Crystal record: HfWMoC2 (R3m)

This crystal was modelled from TiWMoC2 (R3m; itself made from Ta2VC2 by substitution) by replacing Ti by Hf.

How was it computed?
We optimised the atoms and lattice with plane-wave PBE in VASP, keeping the symmetry. For comparison we relaxed it with the machine-learned potential PET-OMat-S.

Computing times, on virtual CPUs of a shared server
Method | k-points | One run
PBE (VASP) | 13×13×13 | 2.4 min on 1 CPU
r2SCAN (VASP) | 13×13×13 | 4.1 min on 2 CPUs
PET-OMat-S | n/a | under 1 s on 1 CPU
One run is the wall time to compute the 5-atom cell from scratch, at fixed geometry with those k-points, plus any analysis of its bands, orbitals and charges, which differs between methods.

The formation energy's elemental references include diamond-cubic C. The plasma energy is the unscreened one, from the bands' slopes on the Fermi surface, which was sampled on a fine grid of its own, and not on the k-mesh. It is not the plasmon's energy, which is shifted by transitions between bands. Among metals that have been measured, Drude fits to optical data mostly come within 10% of such values for simple and noble metals. They are up to about 40% lower for transition metals and their compounds, and lower still for strongly correlated ones. The mean over directions is a root mean square. Spin-orbit coupling can matter with Hf and W: in tests on metals with 5d elements, it lowered the plasma energy by 5% typically and 17% at most. The product ρλ of resistivity and mean free path follows from the Fermi surface alone, which was sampled on a fine grid of its own, and not on the k-mesh. It assumes one mean free path λ for all electrons, and gives neither ρ nor λ by itself. The smaller it is, the less resistivity a thin film's or wire's surfaces add. As a guide to real films it is rough: among metals that have been measured, fits to resistivity against thickness match it for some, and are larger for most, at times tenfold. The mean over directions is a harmonic one. Spin-orbit coupling can matter with Hf and W: in tests on W and Pt, it raised ρλ by 10 to 25%.

What does the calculation predict?
Property | PBE | PET-OMat-S
Formation energy (eV/atom) | −0.227 | −0.269
Volume per atom (Å³) | 12.75 | 12.72
Drude plasma energy (mean over directions), in eV | 4.68 | n/a
Resistivity times mean free path, ρλ (mean over directions), in 10⁻¹⁶ Ω m² | 9.38 | n/a

It has no band gap in PBE, and the states at the Fermi level are mainly Mo d and W d.

What is known of its stability?
At 0 K, PET-OMat-S finds no imaginary vibration in a supercell of 80 atoms.

Where are the atoms?
The crystal is trigonal (R3m). Its primitive cell in fractional coordinates:
a, b, c = 3.162, 3.162, 7.588 Å; α, β, γ = 102.02°, 102.02°, 60°
C 0.6052 0.6052 0.8156
C 0.3884 0.3884 0.1653
Hf 0.7803 0.7803 0.3409
Mo 0.9998 0.9998 0.9994
W 0.2263 0.2263 0.6788